Crystal record: ZrMoPd2Si4 (P4/mmm)

This crystal was modelled from TiMoPd2Si4 (Pm; itself made from TiSi by substitution) by replacing Ti by Zr.

Method
VASP relaxed the cell in PBEsol, with PBE PAW potentials (Si, Zr_sv, Mo_sv, Pd), a 500 eV cutoff, Gaussian smearing of 0.1 eV. A copy was also relaxed with the machine-learned potential PET-OMat-S.

Computing times, on virtual CPUs of a shared server
Method | k-points | One run
PBEsol (VASP) | 9×9×6 | 2.2 min on 1 CPU
LAK (VASP) | 9×9×6 | 7.8 min on 1 CPU
PET-OMat-S | n/a | under 1 s on 1 CPU
One run is the wall time to compute the 8-atom cell from scratch, at fixed geometry with those k-points, plus any analysis of its bands, orbitals and charges, which differs between methods.

The density of states is a broadened average over interpolated bands, and can be 20% or more from the value at the Fermi level itself.

Structure
data_ZrMoPd2Si4
_symmetry_space_group_name_H-M 'P4/mmm'
_symmetry_Int_Tables_number 123
_cell_length_a 4.166
_cell_length_b 4.166
_cell_length_c 6.685
_cell_angle_alpha 90
_cell_angle_beta 90
_cell_angle_gamma 90
loop_
_atom_site_label
_atom_site_fract_x
_atom_site_fract_y
_atom_site_fract_z
Si1 0 0.5 0.2719
Zr1 0.5 0.5 0
Mo1 0.5 0.5 0.5
Pd1 0 0 0
Pd2 0 0 0.5

Stability
At 0 K, PET-OMat-S finds it unstable, with imaginary vibration in a supercell of 64 atoms (down to 48i cm⁻¹).

Properties
Property | Method and value
Formation energy (eV/atom) | PBEsol gives −0.562, PET-OMat-S gives −0.458
Volume per atom (Å³) | PBEsol gives 14.50, PET-OMat-S gives 14.95
Bulk modulus (GPa) | PET-OMat-S gives 152
Density of states at E_F (states/eV per atom) | PBEsol gives 0.37

It has no band gap in PBEsol.